Relaxed structures: Hf2Sn2S7Te

Hydrostatic pressure was applied to Hf2Sn2S7Te. The atoms and the lattice relaxed at each pressure.

Hf2Sn2S7Te (Cm), relaxed in rev-vdW-DF2 (CP2K):
{"group": "Cm", "cell": {"a": 12.937, "b": 7.367, "c": 7.405, "beta": 122.96}, "sites": [["Hf", "4b", 0.1287, 0.2611, 0.5939], ["S", "2a", 0.1328, 0.5, 0.3714], ["S", "2a", 0.1378, 0.5, 0.8604], ["S", "2a", 0.1407, 0, 0.3924], ["S", "4b", 0.3631, 0.243, 0.879], ["S", "4b", 0.3934, 0.2485, 0.3997], ["Sn", "2a", 0.3383, 0, 0.112], ["Sn", "2a", 0.3993, 0, 0.6631], ["Te", "2a", 0.0806, 0, 0.8554]]}

Hf2Sn2S7Te (Cm), at 2 GPa, relaxed in r2SCAN (VASP):
{"group": "Cm", "cell": {"a": 12.705, "b": 7.366, "c": 7.302, "beta": 123.82}, "sites": [["Hf", "4b", 0.1289, 0.2584, 0.6059], ["S", "2a", 0.1172, 0.5, 0.3592], ["S", "2a", 0.135, 0.5, 0.8639], ["S", "2a", 0.139, 0, 0.3938], ["S", "4b", 0.3697, 0.2391, 0.8766], ["S", "4b", 0.386, 0.2448, 0.3912], ["Sn", "2a", 0.357, 0, 0.1207], ["Sn", "2a", 0.3913, 0, 0.6467], ["Te", "2a", 0.0912, 0, 0.8684]]}

Hf2Sn2S7Te (Cm), at 2 GPa, relaxed in PBEsol (VASP):
{"group": "Cm", "cell": {"a": 12.587, "b": 7.225, "c": 7.206, "beta": 123.61}, "sites": [["Hf", "4b", 0.3706, 0.2418, 0.3996], ["S", "2a", 0.3575, 0.5, 0.6123], ["S", "2a", 0.3577, 0, 0.1286], ["S", "2a", 0.3853, 0, 0.6508], ["S", "4b", 0.1131, 0.2487, 0.6043], ["S", "4b", 0.1303, 0.2548, 0.1182], ["Sn", "2a", 0.1018, 0.5, 0.3412], ["Sn", "2a", 0.1505, 0.5, 0.8805], ["Te", "2a", 0.4192, 0.5, 0.1425]]}

Hf2Sn2S7Te (Cm), at 2 GPa, relaxed in rev-vdW-DF2 (CP2K):
{"group": "Cm", "cell": {"a": 12.769, "b": 7.26, "c": 7.309, "beta": 123.59}, "sites": [["Hf", "4b", 0.1283, 0.2589, 0.5939], ["S", "2a", 0.1257, 0.5, 0.3592], ["S", "2a", 0.1379, 0, 0.3838], ["S", "2a", 0.1423, 0.5, 0.8681], ["S", "4b", 0.3661, 0.2476, 0.8813], ["S", "4b", 0.3896, 0.2537, 0.3984], ["Sn", "2a", 0.3441, 0, 0.1176], ["Sn", "2a", 0.4007, 0, 0.6655], ["Te", "2a", 0.0813, 0, 0.8585]]}

Hf2Sn2S7Te (Cm), at 4 GPa, relaxed in r2SCAN (VASP):
{"group": "Cm", "cell": {"a": 12.576, "b": 7.275, "c": 7.22, "beta": 124.04}, "sites": [["Hf", "4b", 0.1287, 0.2577, 0.6058], ["S", "2a", 0.1181, 0.5, 0.3564], ["S", "2a", 0.1375, 0.5, 0.8698], ["S", "2a", 0.1377, 0, 0.3884], ["S", "4b", 0.3715, 0.2426, 0.8791], ["S", "4b", 0.3839, 0.2483, 0.3892], ["Sn", "2a", 0.3573, 0, 0.1209], ["Sn", "2a", 0.3921, 0, 0.6479], ["Te", "2a", 0.0892, 0, 0.8687]]}

Hf2Sn2S7Te (Cm), at 4 GPa, relaxed in PBEsol (VASP):
{"group": "Cm", "cell": {"a": 12.461, "b": 7.126, "c": 7.121, "beta": 123.9}, "sites": [["Hf", "4b", 0.3708, 0.2426, 0.4], ["S", "2a", 0.3546, 0, 0.1216], ["S", "2a", 0.3587, 0.5, 0.6183], ["S", "2a", 0.3846, 0, 0.6546], ["S", "4b", 0.1154, 0.2447, 0.6065], ["S", "4b", 0.1283, 0.2507, 0.1151], ["Sn", "2a", 0.1005, 0.5, 0.3388], ["Sn", "2a", 0.1508, 0.5, 0.8807], ["Te", "2a", 0.4219, 0.5, 0.1426]]}

Hf2Sn2S7Te (Cm), at 4 GPa, relaxed in rev-vdW-DF2 (CP2K):
{"group": "Cm", "cell": {"a": 12.634, "b": 7.174, "c": 7.231, "beta": 124.02}, "sites": [["Hf", "4b", 0.128, 0.2581, 0.5954], ["S", "2a", 0.1243, 0.5, 0.3548], ["S", "2a", 0.136, 0, 0.3787], ["S", "2a", 0.1446, 0.5, 0.8743], ["S", "4b", 0.3686, 0.2512, 0.8833], ["S", "4b", 0.3866, 0.2577, 0.3953], ["Sn", "2a", 0.3476, 0, 0.1194], ["Sn", "2a", 0.3999, 0, 0.664], ["Te", "2a", 0.0811, 0, 0.8609]]}

Hf2Sn2S7Te (Cm), at 6 GPa, relaxed in r2SCAN (VASP):
{"group": "Cm", "cell": {"a": 12.461, "b": 7.195, "c": 7.152, "beta": 124.25}, "sites": [["Hf", "4b", 0.1286, 0.2572, 0.6058], ["S", "2a", 0.1191, 0.5, 0.3543], ["S", "2a", 0.1364, 0, 0.3837], ["S", "2a", 0.1397, 0.5, 0.875], ["S", "4b", 0.3732, 0.2455, 0.8814], ["S", "4b", 0.382, 0.2513, 0.3872], ["Sn", "2a", 0.3574, 0, 0.1209], ["Sn", "2a", 0.3926, 0, 0.6488], ["Te", "2a", 0.0872, 0, 0.8686]]}

Hf2Sn2S7Te (Cm), at 6 GPa, relaxed in PBEsol (VASP):
{"group": "Cm", "cell": {"a": 12.351, "b": 7.044, "c": 7.049, "beta": 124.16}, "sites": [["Hf", "4b", 0.1289, 0.2568, 0.5999], ["S", "2a", 0.1162, 0.5, 0.3428], ["S", "2a", 0.1402, 0, 0.377], ["S", "2a", 0.1481, 0.5, 0.8845], ["S", "4b", 0.3735, 0.2529, 0.8871], ["S", "4b", 0.3824, 0.2586, 0.3912], ["Sn", "2a", 0.3494, 0, 0.1191], ["Sn", "2a", 0.4003, 0, 0.6625], ["Te", "2a", 0.0762, 0, 0.8578]]}

Hf2Sn2S7Te (Cm), at 6 GPa, relaxed in rev-vdW-DF2 (CP2K):
{"group": "Cm", "cell": {"a": 12.515, "b": 7.107, "c": 7.158, "beta": 124.36}, "sites": [["Hf", "4b", 0.1278, 0.2576, 0.596], ["S", "2a", 0.1242, 0.5, 0.3517], ["S", "2a", 0.1349, 0, 0.3746], ["S", "2a", 0.1468, 0.5, 0.8796], ["S", "4b", 0.3707, 0.2541, 0.8857], ["S", "4b", 0.3841, 0.2606, 0.3925], ["Sn", "2a", 0.3494, 0, 0.1203], ["Sn", "2a", 0.3997, 0, 0.6638], ["Te", "2a", 0.0798, 0, 0.8614]]}
